Crystal record: Ba2Co3AgO6 (Fmmm)

The starting structure is that of LiBa2Cu3O6 (Fmmm), with Cu replaced by Co, and Li replaced by Ag.

VASP relaxed the atoms and the lattice in PBE+U, with PBE PAW potentials (O, Co, Ag, Ba_sv_GW), a 520 eV cutoff, Gaussian smearing of 0.05 eV, U = 3.32 eV on Co d and 4×4×4 k-points along the computed cell's own vectors. r2SCAN was run once at that geometry, with no U, from the same starting spins. The spins are collinear and spin–orbit coupling is left out, so no moment has an orbital part. An atom's moment is the part within a sphere round it, so the atoms' moments needn't add up to the cell's. In a test, such moments on V to Ni lay typically 0.2 to 0.4 μB from measured ordered moments. In a test, a search of spin orders like the one below ended with antiparallel spins for three in four known antiferromagnets, and with parallel ones for seven in eight ferromagnets.

Computing times, on virtual CPUs of a shared Intel Xeon server
Method | k-points | Work | Runs | Total CPU time
PBE+U (VASP) | 4×4×4 | 1 cell of 24 atoms, relaxed | 20 | 40 h
r2SCAN (VASP) | 4×4×4 | 1 cell of 24 atoms, fixed geometry | 1 | 2.6 h
A total includes any relaxation, mostly from another method's geometry, and further runs for band edges, spin states, other properties or references, whose cells and meshes can differ.

The PBE+U formation energy is against the pure elements, each relaxed by the same method but with no U on Co. It includes the fitted corrections of Wang et al. (2021) that the Materials Project uses: −0.687 eV for each O and −1.638 eV for each Co. In a test on known compounds, such values lay typically 0.05 eV per atom from measured enthalpies, and over 0.18 in one case of ten. It doesn't show whether the crystal is stable against other compounds.

The crystal is orthorhombic (Fmmm). Its 24-atom cell in extended XYZ format, in Å:
24
Lattice="0 5.7411 7.3976 4.2739 0 7.3976 4.2739 5.7411 0" pbc="T T T"
O 2.561 7.021 8.721
O 2.561 4.461 6.074
O 2.561 4.461 8.721
O 2.561 7.021 6.074
O 5.987 4.461 6.074
O 5.987 7.021 8.721
O 4.274 7.13 12.114
O 4.274 4.352 2.681
O 5.987 7.021 6.074
O 5.987 4.461 8.721
O 4.274 4.352 12.114
O 4.274 7.13 2.681
Co 1.318 5.741 9.59
Co 1.318 5.741 5.205
Co 7.229 5.741 5.205
Co 7.229 5.741 9.59
Co 2.669 5.741 7.398
Co 5.879 5.741 7.398
Ag 4.274 5.741 10.033
Ag 4.274 5.741 4.762
Ba 6.411 8.612 11.096
Ba 2.137 2.871 3.699
Ba 4.274 2.693 7.398
Ba 4.274 8.789 7.398

Spin moments in μB, in the same order of atoms:
PBE+U: 0.03 0.03 0.03 0.03 −0.03 −0.03 0.00 0.00 −0.03 −0.03 0.00 0.00 2.57 2.57 −2.58 −2.58 −1.72 1.72 0.00 0.00 0.00 0.00 0.00 0.00
r2SCAN: 0.03 0.03 0.03 0.03 −0.03 −0.03 0.00 0.00 −0.03 −0.03 0.00 0.00 2.49 2.49 −2.49 −2.49 −1.54 1.54 0.00 0.00 0.00 0.00 0.00 0.00

Net spin moment of the 24-atom cell: PBE+U gives 0.00 μB, r2SCAN gives 0.00 μB
Formation energy: PBE+U gives −1.730 eV/atom
Volume: PBE+U gives 15.13 Å³ per atom

In PBE+U the state given has antiparallel spins that cancel, and a gap at the computed k-points. Its spins started with sizes of 4 μB on Co. The crystal was first relaxed from a start with parallel spins, and two other patterns of signs were then tried at that geometry. The lower lay 114 meV per atom of Co below the first state, so it was relaxed in its turn and is the one given. The first had parallel spins, with a net moment of 16.00 μB for this cell. An order that wasn't tried may lie lower. The same was done from low starting moments on Co, which ended 15 meV per atom higher, with up to 1.4 μB on Co. The relaxation kept the symmetry of the atoms and their starting spins. Any distortions of under 0.02 Å were then averaged out.